Computed properties of Hf2Ti3NbN6 (P-3m1)

The starting structure is that of TiN (Fm-3m), with 1/3 of the Ti replaced by Hf and 1/6 of the Ti replaced by Nb in one ordered arrangement.

How was it computed?
Our DFT code relaxed the cell in r2SCAN, with our DFT code's soft PAW datasets, plane waves to 500 eV, Gaussian smearing of 0.1 eV. That geometry also served for the hybrid HSE06 (our DFT code). A copy was also relaxed with PBEsol (our DFT code).

Computing times, on virtual CPUs of a shared Intel Xeon server
Method | k-points | One run
r2SCAN (our DFT code) | 11×11×2 | 74 s on 1 CPU
r2SCAN (VASP) | 11×11×2 | not given
PBEsol (our DFT code) | 11×11×2 | 26 s on 1 CPU
r2SCAN+rVV10 (our DFT code) | 11×11×2 | 49 s on 1 CPU
HSE06 (our DFT code) | 10×10×2 | 2.2 min on 4 CPUs
PBEsol+DMFT (w2dynamics) | 12×12×2 | not given
One run is the wall time to compute the 12-atom cell from scratch, at fixed geometry with those k-points, plus any analysis of its bands, orbitals and charges, which differs between methods. DMFT's k-points and times are for primitive cells, which can have fewer atoms, and one run covers its bands and all the iterations of its loop.

HSE06 tends to make a metal's bands too wide and its moments too large, so a GGA is often nearer to measurement. The density of states is a broadened average over interpolated bands, and can be 20% or more from the value at the Fermi level itself.

What does the calculation predict?
Property | Method and value
Formation energy (eV/atom) | r2SCAN gives −1.773, PBEsol gives −1.765
Volume per atom (Å³) | r2SCAN gives 10.44, PBEsol gives 10.23
Bulk modulus (GPa) | PBEsol gives 290
Density of states within 0.4 eV of E_F (states/eV per atom) | r2SCAN gives 0.40, HSE06 gives 0.34, PBEsol gives 0.40
Shear modulus (GPa) | PBEsol gives 173
Debye temperature from elasticity (K) | PBEsol gives 662

It has no band gap in r2SCAN. It has none in HSE06 either. Dynamical mean-field theory (PBEsol+DMFT in w2dynamics; U = 3.1 eV and J = 0.48 eV on Nb d; U = 4.6 eV and J = 0.57 eV on Ti d; a static U of 6 eV on N p) describes the paramagnet at 600 K. Such results depend on U and J, and some true Mott insulators stay metals. The paramagnet is a Fermi liquid. It has a mass enhancement of 1.2 and no large unscreened d moment.

What is known of its stability?
At 0 K, PBEsol finds an imaginary vibration in a supercell of 600 atoms, which may only come from too few k-points.

Where are the atoms?
The crystal is trigonal (P-3m1). Its primitive cell in extended XYZ format, in Å:
12
Lattice="3.0963 0 0 -1.5482 2.6815 0 0 0 15.0888" pbc="T T T"
N 1.548 0.894 1.221
N 0 1.788 13.868
N 0 0 11.245
N 1.548 0.894 8.848
N 0 1.788 6.24
N 0 0 3.844
Ti 0 0 0
Ti 0 1.788 9.996
Ti 1.548 0.894 5.093
Nb 0 0 7.544
Hf 0 1.788 2.526
Hf 1.548 0.894 12.563